Relaxed structures: HfZrCSb

One point defect at a time was put into HfZrCSb: Hf vacancy; C interstitial. The perfect cell has 32 atoms. Its lattice was held, and the atoms relaxed.

HfZrCSb (P-3m1), relaxed in PBEsol:
{"group": "P-3m1", "cell": {"a": 3.39, "c": 13.825}, "sites": [["C", "1a", 0, 0, 0], ["C", "1b", 0, 0, 0.5], ["Hf", "2d", "1/3", "2/3", 0.0862], ["Sb", "2d", "1/3", "2/3", 0.7524], ["Zr", "2d", "1/3", "2/3", 0.4116]]}

A neutral Hf vacancy in HfZrCSb (P-3m1), 32-atom cell, relaxed in r2SCAN:
{"group": "P3m1", "cell": {"a": 6.88, "c": 13.805}, "sites": [["C", "1b", "1/3", "2/3", 0.0029], ["C", "1b", "1/3", "2/3", 0.5013], ["C", "3d", 0.3355, 0.1677, 0.5004], ["C", "3d", 0.352, 0.176, 0.995], ["Hf", "1c", "2/3", "1/3", 0.9066], ["Hf", "3d", 0.1611, 0.3221, 0.9189], ["Hf", "3d", 0.5029, 0.0059, 0.085], ["Sb", "1a", 0, 0, 0.7539], ["Sb", "1c", "2/3", "1/3", 0.2447], ["Sb", "3d", 0.0066, 0.5033, 0.7536], ["Sb", "3d", 0.1623, 0.3247, 0.2462], ["Zr", "1a", 0, 0, 0.4121], ["Zr", "1c", "2/3", "1/3", 0.5905], ["Zr", "3d", 0.0018, 0.5009, 0.4127], ["Zr", "3d", 0.1663, 0.3327, 0.5889]]}

A neutral Hf vacancy in HfZrCSb (P-3m1), 32-atom cell, relaxed in PBEsol:
{"group": "P3m1", "cell": {"a": 6.781, "c": 13.825}, "sites": [["C", "1b", "1/3", "2/3", 0.0027], ["C", "1b", "1/3", "2/3", 0.501], ["C", "3d", 0.335, 0.1675, 0.5003], ["C", "3d", 0.3493, 0.1747, 0.996], ["Hf", "1c", "2/3", "1/3", 0.9075], ["Hf", "3d", 0.1616, 0.3232, 0.9189], ["Hf", "3d", 0.5027, 0.0054, 0.0848], ["Sb", "1a", 0, 0, 0.7532], ["Sb", "1c", "2/3", "1/3", 0.2456], ["Sb", "3d", 0.0056, 0.5028, 0.7534], ["Sb", "3d", 0.1621, 0.3243, 0.2459], ["Zr", "1a", 0, 0, 0.4122], ["Zr", "1c", "2/3", "1/3", 0.5898], ["Zr", "3d", 0.0014, 0.5007, 0.4128], ["Zr", "3d", 0.1664, 0.3329, 0.5885]]}

A neutral C interstitial in HfZrCSb (P-3m1), 32-atom cell, relaxed in r2SCAN:
{"group": "C2/m", "cell": {"a": 11.917, "b": 6.88, "c": 13.805, "beta": 90.0}, "sites": [["C", "2b", 0, 0.5, 0], ["C", "2c", 0, 0, 0.5], ["C", "2d", 0, 0.5, 0.5], ["C", "4e", 0.25, 0.25, 0], ["C", "4f", 0.25, 0.25, 0.5], ["C", "4i", 0.0401, 0, 0.9658], ["Hf", "4i", 0.1677, 0, 0.5877], ["Hf", "4i", 0.1679, 0.5, 0.5861], ["Hf", "8j", 0.0826, 0.2487, 0.4148], ["Sb", "4i", 0.1538, 0.5, 0.2579], ["Sb", "4i", 0.1641, 0, 0.2522], ["Sb", "8j", 0.0858, 0.2521, 0.7456], ["Zr", "4i", 0.1669, 0.5, 0.9093], ["Zr", "4i", 0.1915, 0, 0.9003], ["Zr", "8j", 0.0814, 0.2445, 0.0869]]}

A neutral C interstitial in HfZrCSb (P-3m1), 32-atom cell, relaxed in PBEsol:
{"group": "C2/m", "cell": {"a": 11.744, "b": 6.781, "c": 13.825, "beta": 90.0}, "sites": [["C", "2a", 0, 0, 0], ["C", "2b", 0, 0.5, 0], ["C", "2c", 0, 0, 0.5], ["C", "4e", 0.25, 0.25, 0], ["C", "4f", 0.25, 0.25, 0.5], ["C", "4i", 0.0406, 0.5, 0.4658], ["Hf", "4i", 0.1678, 0.5, 0.0872], ["Hf", "4i", 0.1678, 0, 0.0859], ["Hf", "8j", 0.0826, 0.2513, 0.9151], ["Sb", "4i", 0.153, 0, 0.7576], ["Sb", "4i", 0.1641, 0.5, 0.7522], ["Sb", "8j", 0.0861, 0.2489, 0.2463], ["Zr", "4i", 0.1671, 0, 0.4096], ["Zr", "4i", 0.193, 0.5, 0.4003], ["Zr", "8j", 0.0811, 0.2558, 0.5867]]}
